Computed properties of Ti3Co2Cu2 (I4/mmm)

The starting structure is that of Ti3Cu4 (I4/mmm), with half of the Cu replaced by Co in one ordered arrangement.

PBEsol: plane-wave DFT (VASP), gave the structure
MACE-MPA-0: machine-learned potential, relaxed for itself
r2SCAN+rVV10: meta-GGA DFT (VASP), at the PBEsol geometry

Computing times, on virtual CPUs of a shared AMD EPYC server
Method | k-points | One run
PBEsol (VASP) | 13×13×13 | 3.1 min on 16 CPUs
r2SCAN+rVV10 (VASP) | 13×13×13 | 17 min on 16 CPUs
MACE-MPA-0 | n/a | under 1 s on 1 CPU
One run is the wall time to compute the 7-atom cell from scratch, at fixed geometry with those k-points, plus any analysis of its bands, orbitals and charges, which differs between methods.

The density of states is a broadened average over interpolated bands, and can be 20% or more from the value at the Fermi level itself. The spins were started parallel, and another order may lie lower. The k-mesh alone can make changes of about 3% in the density of states, so its trend here is hardly resolved.

Property | PBEsol | MACE-MPA-0 | r2SCAN+rVV10
Formation energy (eV/atom) | −0.158 | −0.167 | n/a
Spin moment per atom (μB) | 0.10 | n/a | 0.21
Volume per atom (Å³) | 12.87 | 13.71 | n/a
Bulk modulus (GPa) | n/a | 154 | n/a
Density of states at E_F (states/eV per atom) | 0.79 | n/a | 0.69

It has no band gap in PBEsol, and the states at the Fermi level are mainly Co d and Ti d. In Quantum ESPRESSO, PBEsol converged to another spin state.

At 0 K, MACE-MPA-0 finds no imaginary vibration in a supercell of 28 atoms.

The crystal is tetragonal (I4/mmm). Its primitive cell in extended XYZ format, in Å:
7
Lattice="0 -2.9797 0 -2.9797 0 0 1.4898 -1.4898 -10.1443" pbc="T T T"
Ti 0 -2.98 -5.949
Ti -1.49 -1.49 -4.195
Ti 0 0 0
Co 0 -2.98 -8.8
Co -1.49 -1.49 -1.344
Cu 0 -2.98 -2.693
Cu -1.49 -1.49 -7.452